Relaxed structures: Mo2S3Se

One point defect at a time was put into Mo2S3Se: S vacancy (site 2 of 3); S vacancy (site 3 of 3). The perfect cell has 24 atoms. Its lattice was held, and the atoms relaxed.

A neutral S vacancy (site 2 of 3) in Mo2S3Se (Pmn21), 24-atom cell, relaxed in PBE+D3(BJ) (GPAW):
23
Lattice="-3.1789 0 -5.4996 3.1789 0 -5.4996 0 -12.2778 0" pbc="T T T"
Mo -0.002 -6.149 -9.184
S 0.013 -10.719 -9.148
S -0.029 -1.542 -9.135
S 0.001 -7.686 -7.351
Mo 0.02 -12.269 -7.302
Se 0 -4.421 -7.348
S -1.589 -10.717 -6.388
Mo -1.589 -6.151 -6.434
Mo 1.589 -6.149 -6.434
S -1.589 -1.54 -6.427
S 1.589 -1.52 -6.393
Mo -1.589 -12.27 -4.563
Mo 1.589 -12.265 -4.585
Se -1.589 -7.876 -4.598
Se 1.589 -7.881 -4.606
S -1.589 -4.613 -4.601
S 1.589 -4.611 -4.602
Mo 0.002 -6.149 -3.684
S -0.013 -10.719 -3.648
S 0.029 -1.542 -3.635
S -0.001 -7.686 -1.852
Mo -0.02 -12.269 -1.802
Se 0 -4.421 -1.848

A neutral S vacancy (site 3 of 3) in Mo2S3Se (Pmn21), 24-atom cell, relaxed in PBE+D3(BJ) (GPAW):
23
Lattice="-3.1789 0 -5.4996 3.1789 0 -5.4996 0 -12.2778 0" pbc="T T T"
S -0.03 -10.741 -9.167
S 0.011 -1.563 -9.2
Mo 0 -6.125 -9.146
S -0.001 -7.665 -7.315
Se 0.006 -4.397 -7.308
Mo 0.02 -0.015 -7.343
S -1.589 -10.737 -6.475
S 1.589 -10.756 -6.442
Mo -1.589 -6.126 -6.397
Mo 1.589 -6.132 -6.396
S -1.589 -1.557 -6.42
Se -1.589 -7.854 -4.563
Se 1.589 -7.856 -4.561
S -1.589 -4.59 -4.565
S 1.589 -4.592 -4.566
Mo -1.589 -0.004 -4.604
Mo 1.589 -0.013 -4.63
S 0.03 -10.741 -3.667
S -0.011 -1.563 -3.7
Mo 0 -6.125 -3.646
S 0.001 -7.665 -1.816
Se -0.006 -4.397 -1.809
Mo -0.02 -0.015 -1.843
